Relaxed structures: NiCu3

The amount of Pt in NiCu3 was varied, by putting it in place of one Cu atom (site 3 of 4) in cells of 32 and 8 atoms. In each cell the atoms and the lattice relaxed.

NiCu3 (R-3m), relaxed in r2SCAN:
{"group": "R-3m", "cell": {"a": 2.504, "c": 49.178}, "sites": [["Cu", "3a", 0, 0, 0], ["Cu", "3b", 0, 0, 0.5], ["Cu", "6c", 0, 0, 0.1245], ["Cu", "6c", 0, 0, 0.251], ["Ni", "6c", 0, 0, 0.3745]]}

Pt substituting for Cu (site 3 of 4) in NiCu3 (R-3m), 4.17% Pt, relaxed in r2SCAN:
{"group": "R3m", "cell": {"a": 5.033, "c": 49.398}, "sites": [["Cu", "3a", 0, 0, 0.2487], ["Cu", "3a", 0, 0, 0.5003], ["Cu", "3a", 0, 0, 0.6239], ["Cu", "3a", 0, 0, 0.7517], ["Cu", "3a", 0, 0, 0.9995], ["Cu", "9b", 0.0001, 0.5, 0.5003], ["Cu", "9b", 0.0001, 0.5001, 0.2486], ["Cu", "9b", 0.0002, 0.5001, 0.3756], ["Cu", "9b", 0.0009, 0.5004, 0.6239], ["Cu", "9b", 0.0025, 0.5013, 0.7521], ["Cu", "9b", 0.1682, 0.3363, 0.3322], ["Ni", "3a", 0, 0, 0.1261], ["Ni", "3a", 0, 0, 0.8746], ["Ni", "9b", 0.1667, 0.3335, 0.2078], ["Ni", "9b", 0.1668, 0.3337, 0.4594], ["Pt", "3a", 0, 0, 0.3754]]}

Pt substituting for Cu (site 3 of 4) in NiCu3 (R-3m), 4.17% Pt, relaxed in PBEsol:
{"group": "R3m", "cell": {"a": 5.017, "c": 49.232}, "sites": [["Cu", "3a", 0, 0, 0.0003], ["Cu", "3a", 0, 0, 0.1239], ["Cu", "3a", 0, 0, 0.2516], ["Cu", "3a", 0, 0, 0.4995], ["Cu", "3a", 0, 0, 0.7488], ["Cu", "9b", 0.0001, 0.5, 0.0003], ["Cu", "9b", 0.0001, 0.5001, 0.7487], ["Cu", "9b", 0.0002, 0.5001, 0.8756], ["Cu", "9b", 0.0009, 0.5004, 0.1239], ["Cu", "9b", 0.0024, 0.5012, 0.252], ["Cu", "9b", 0.1681, 0.3362, 0.8323], ["Ni", "3a", 0, 0, 0.3746], ["Ni", "3a", 0, 0, 0.626], ["Ni", "9b", 0.1667, 0.3335, 0.7079], ["Ni", "9b", 0.1668, 0.3336, 0.9594], ["Pt", "3a", 0, 0, 0.8754]]}

Pt substituting for Cu (site 3 of 4) in NiCu3 (R-3m), 16.7% Pt, relaxed in r2SCAN:
8
Lattice="-2.5807 0 0 1.2903 -2.2349 0 1.2903 0.745 16.4548" pbc="T T T"
Cu 0 0 0.047
Ni -1.29 -0.745 2.035
Cu 0 -1.49 4.013
Cu 0 0 6.05
Cu -1.29 -0.745 8.074
Pt 0 -1.49 10.308
Cu 0 0 12.546
Ni 1.29 -0.745 14.519

Pt substituting for Cu (site 3 of 4) in NiCu3 (R-3m), 16.7% Pt, relaxed in PBEsol:
8
Lattice="-2.5709 0 0 1.2855 -2.2265 0 1.2855 0.7422 16.3927" pbc="T T T"
Cu 0 0 0.045
Ni -1.285 -0.742 2.028
Cu 0 -1.484 4.002
Cu 0 0 6.032
Cu -1.285 -0.742 8.05
Pt 0 -1.484 10.268
Cu 0 0 12.49
Ni 1.285 -0.742 14.46
